Relaxed structures: Pt2Pd13

One point defect at a time was put into Pt2Pd13: Pd vacancy (site 1 of 7); Pd vacancy (site 6 of 7). The perfect cell has 30 atoms. Its lattice was held, and the atoms relaxed.

Pt2Pd13 (P-1), relaxed in r2SCAN:
{"group": "P-1", "cell": {"a": 6.183, "b": 6.185, "c": 6.763, "alpha": 68.68, "beta": 68.59, "gamma": 84.22}, "sites": [["Pd", "1a", 0, 0, 0], ["Pd", "2i", 0.0653, 0.7322, 0.4005], ["Pd", "2i", 0.2017, 0.1999, 0.1995], ["Pd", "2i", 0.2661, 0.9322, 0.5984], ["Pd", "2i", 0.3331, 0.6661, 0.9984], ["Pd", "2i", 0.3994, 0.3993, 0.403], ["Pd", "2i", 0.4674, 0.1334, 0.801], ["Pt", "2i", 0.1323, 0.4657, 0.802]]}

Pt2Pd13 (P-1), relaxed in PBEsol:
{"group": "P-1", "cell": {"a": 6.132, "b": 6.132, "c": 6.715, "alpha": 68.68, "beta": 68.62, "gamma": 84.18}, "sites": [["Pd", "1a", 0, 0, 0], ["Pd", "2i", 0.0655, 0.7325, 0.4005], ["Pd", "2i", 0.2014, 0.1999, 0.1995], ["Pd", "2i", 0.2662, 0.9325, 0.5986], ["Pd", "2i", 0.333, 0.6662, 0.9988], ["Pd", "2i", 0.3997, 0.3994, 0.4022], ["Pd", "2i", 0.4672, 0.1332, 0.8008], ["Pt", "2i", 0.1327, 0.4658, 0.8014]]}

Pt2Pd13 (P-1), relaxed in r2SCAN+rVV10:
{"group": "P-1", "cell": {"a": 6.152, "b": 6.156, "c": 6.728, "alpha": 68.7, "beta": 68.65, "gamma": 84.25}, "sites": [["Pd", "1a", 0, 0, 0], ["Pd", "2i", 0.0654, 0.7323, 0.4004], ["Pd", "2i", 0.2017, 0.1998, 0.1994], ["Pd", "2i", 0.2661, 0.9324, 0.5983], ["Pd", "2i", 0.3333, 0.6662, 0.9983], ["Pd", "2i", 0.3992, 0.3993, 0.403], ["Pd", "2i", 0.4675, 0.1334, 0.8009], ["Pt", "2i", 0.1324, 0.4658, 0.8018]]}

A neutral Pd vacancy (site 1 of 7) in Pt2Pd13 (P-1), 30-atom cell, relaxed in r2SCAN:
{"group": "P-1", "cell": {"a": 7.31, "b": 7.32, "c": 9.175, "alpha": 80.02, "beta": 80.03, "gamma": 69.06}, "sites": [["Pd", "1h", 0.5, 0.5, 0.5], ["Pd", "2i", 0.0355, 0.3604, 0.9047], ["Pd", "2i", 0.0991, 0.0951, 0.707], ["Pd", "2i", 0.1331, 0.4615, 0.6035], ["Pd", "2i", 0.1651, 0.833, 0.5001], ["Pd", "2i", 0.2001, 0.2022, 0.3988], ["Pd", "2i", 0.2309, 0.5708, 0.2986], ["Pd", "2i", 0.2594, 0.9379, 0.1957], ["Pd", "2i", 0.2989, 0.3022, 0.1014], ["Pd", "2i", 0.3259, 0.6759, 0.9973], ["Pd", "2i", 0.366, 0.0332, 0.9003], ["Pd", "2i", 0.4044, 0.3976, 0.803], ["Pd", "2i", 0.4663, 0.1314, 0.6011], ["Pt", "2i", 0.0682, 0.7346, 0.8013], ["Pt", "2i", 0.4328, 0.7643, 0.6993]]}

A neutral Pd vacancy (site 1 of 7) in Pt2Pd13 (P-1), 30-atom cell, relaxed in PBEsol:
{"group": "P-1", "cell": {"a": 7.257, "b": 7.263, "c": 9.101, "alpha": 80.04, "beta": 80.03, "gamma": 68.95}, "sites": [["Pd", "1h", 0.5, 0.5, 0.5], ["Pd", "2i", 0.0349, 0.361, 0.9041], ["Pd", "2i", 0.0986, 0.096, 0.7067], ["Pd", "2i", 0.1329, 0.4626, 0.603], ["Pd", "2i", 0.1654, 0.8331, 0.5001], ["Pd", "2i", 0.2, 0.2016, 0.3988], ["Pd", "2i", 0.2316, 0.57, 0.2987], ["Pd", "2i", 0.2605, 0.9369, 0.196], ["Pd", "2i", 0.2994, 0.3016, 0.101], ["Pd", "2i", 0.3263, 0.6752, 0.9978], ["Pd", "2i", 0.3655, 0.0334, 0.9005], ["Pd", "2i", 0.4033, 0.3983, 0.8026], ["Pd", "2i", 0.466, 0.1321, 0.601], ["Pt", "2i", 0.0672, 0.7352, 0.8016], ["Pt", "2i", 0.4325, 0.7652, 0.6998]]}

A neutral Pd vacancy (site 1 of 7) in Pt2Pd13 (P-1), 30-atom cell, relaxed in r2SCAN+rVV10:
{"group": "P-1", "cell": {"a": 7.278, "b": 7.285, "c": 9.129, "alpha": 79.97, "beta": 80.01, "gamma": 69.06}, "sites": [["Pd", "1h", 0.5, 0.5, 0.5], ["Pd", "2i", 0.0354, 0.3604, 0.9046], ["Pd", "2i", 0.0987, 0.0954, 0.7074], ["Pd", "2i", 0.1331, 0.4616, 0.6035], ["Pd", "2i", 0.1649, 0.833, 0.5], ["Pd", "2i", 0.2, 0.2017, 0.3988], ["Pd", "2i", 0.2309, 0.5705, 0.2989], ["Pd", "2i", 0.2596, 0.9376, 0.1955], ["Pd", "2i", 0.2992, 0.3024, 0.1013], ["Pd", "2i", 0.3257, 0.6762, 0.9975], ["Pd", "2i", 0.3657, 0.0334, 0.9004], ["Pd", "2i", 0.4044, 0.3979, 0.803], ["Pd", "2i", 0.4662, 0.1317, 0.6013], ["Pt", "2i", 0.0679, 0.735, 0.8017], ["Pt", "2i", 0.4329, 0.7647, 0.6991]]}

A neutral Pd vacancy (site 6 of 7) in Pt2Pd13 (P-1), 30-atom cell, relaxed in r2SCAN:
29
Lattice="1.8349 -3.9219 5.89 3.7298 -2.2265 -5.8915 6.8044 6.1548 0.0071" pbc="T T T"
Pd 5.598 -0.51 -4.727
Pd 4.986 -2.959 -3.51
Pd 3.109 -0.916 -3.535
Pd 7.418 1.134 -3.545
Pd 9.263 2.81 -2.391
Pd 6.858 -1.299 -2.326
Pd 4.954 0.735 -2.346
Pd 6.224 -3.694 -1.152
Pd 4.341 -1.689 -1.171
Pt 2.472 0.375 -1.163
Pd 6.792 2.422 -1.167
Pt 8.649 0.341 -1.137
Pd 1.859 -2.038 0.007
Pd 6.235 -0.046 0.007
Pd 12.358 0.01 0.009
Pd 4.288 2.076 -0.006
Pd 10.502 2.053 -0.004
Pt 9.845 -0.392 1.148
Pd 5.61 -2.427 1.157
Pt 3.731 -0.362 1.161
Pd 8.035 1.696 1.178
Pd 6.171 3.734 1.173
Pd 7.429 -0.762 2.341
Pd 3.092 -2.781 2.384
Pd 5.558 1.302 2.351
Pd 4.94 -1.115 3.533
Pd 9.255 0.931 3.526
Pd 7.382 2.972 3.537
Pd 6.721 0.539 4.746

A neutral Pd vacancy (site 6 of 7) in Pt2Pd13 (P-1), 30-atom cell, relaxed in PBEsol:
29
Lattice="1.8187 -3.8894 5.8511 3.6961 -2.2057 -5.8507 6.7483 6.1058 0.0073" pbc="T T T"
Pd 5.546 -0.505 -4.693
Pd 4.937 -2.935 -3.488
Pd 3.081 -0.909 -3.511
Pd 7.353 1.129 -3.523
Pd 9.188 2.787 -2.364
Pd 6.792 -1.284 -2.311
Pd 4.912 0.735 -2.332
Pd 4.304 -1.669 -1.162
Pt 2.451 0.377 -1.157
Pd 6.735 2.404 -1.16
Pd 6.167 -3.66 -1.144
Pt 8.576 0.344 -1.136
Pd 1.842 -2.022 0.006
Pd 6.177 -0.04 0.007
Pd 12.254 0.014 0.01
Pd 10.417 2.039 0
Pd 4.255 2.06 -0.004
Pt 9.764 -0.387 1.145
Pd 5.557 -2.402 1.153
Pt 3.697 -0.359 1.16
Pd 7.967 1.678 1.17
Pd 6.12 3.704 1.166
Pd 7.362 -0.753 2.327
Pd 5.511 1.293 2.338
Pd 3.063 -2.758 2.363
Pd 4.897 -1.103 3.517
Pd 9.179 0.924 3.505
Pd 7.327 2.95 3.513
Pd 6.672 0.539 4.712

A neutral Pd vacancy (site 6 of 7) in Pt2Pd13 (P-1), 30-atom cell, relaxed in r2SCAN+rVV10:
29
Lattice="1.8266 -3.9061 5.8635 3.7144 -2.2138 -5.8629 6.7716 6.1227 0.003" pbc="T T T"
Pd 5.575 -0.503 -4.707
Pd 4.964 -2.944 -3.492
Pd 3.098 -0.909 -3.521
Pd 7.383 1.128 -3.532
Pd 9.22 2.794 -2.38
Pd 6.826 -1.293 -2.314
Pd 4.932 0.731 -2.335
Pd 4.32 -1.682 -1.166
Pt 2.459 0.371 -1.161
Pd 6.759 2.408 -1.163
Pd 6.198 -3.674 -1.145
Pt 8.608 0.335 -1.134
Pd 1.85 -2.03 0.008
Pd 6.207 -0.05 0.006
Pd 12.302 0.007 0.006
Pd 10.454 2.039 -0.007
Pd 4.266 2.067 -0.009
Pt 9.799 -0.396 1.142
Pd 5.588 -2.416 1.152
Pt 3.714 -0.362 1.155
Pd 7.998 1.686 1.171
Pd 6.144 3.714 1.166
Pd 7.394 -0.761 2.329
Pd 5.533 1.294 2.336
Pd 3.079 -2.77 2.372
Pd 4.916 -1.11 3.519
Pd 9.211 0.921 3.507
Pd 7.348 2.953 3.518
Pd 6.69 0.531 4.722
